Relaxed structures: Cu2CdSiTe4

Hydrostatic pressure was applied to Cu2CdSiTe4. The atoms and the lattice relaxed at each pressure.

Cu2CdSiTe4 (I-42m), at 2 GPa, relaxed in PBEsol (GPAW):
{"group": "I-42m", "cell": {"a": 6.02, "c": 11.635}, "sites": [["Cd", "2a", 0, 0, 0], ["Cu", "4d", 0, 0.5, 0.25], ["Si", "2b", 0, 0, 0.5], ["Te", "8i", 0.232, 0.232, 0.3642]]}

Cu2CdSiTe4 (I-42m), at 4 GPa, relaxed in PBEsol (GPAW):
{"group": "I-42m", "cell": {"a": 5.967, "c": 11.511}, "sites": [["Cd", "2a", 0, 0, 0], ["Cu", "4d", 0, 0.5, 0.25], ["Si", "2b", 0, 0, 0.5], ["Te", "8i", 0.2324, 0.2324, 0.364]]}

Cu2CdSiTe4 (I-42m), at 8 GPa, relaxed in PBEsol (GPAW):
{"group": "I-42m", "cell": {"a": 5.881, "c": 11.3}, "sites": [["Cd", "2a", 0, 0, 0], ["Cu", "4d", 0, 0.5, 0.25], ["Si", "2b", 0, 0, 0.5], ["Te", "8i", 0.2329, 0.2329, 0.3638]]}

Cu2CdSiTe4 (I-42m), at 8 GPa, relaxed in r2SCAN (GPAW):
{"group": "I-42m", "cell": {"a": 5.923, "c": 11.37}, "sites": [["Cd", "2a", 0, 0, 0], ["Cu", "4d", 0, 0.5, 0.25], ["Si", "2b", 0, 0, 0.5], ["Te", "8i", 0.2314, 0.2314, 0.3646]]}
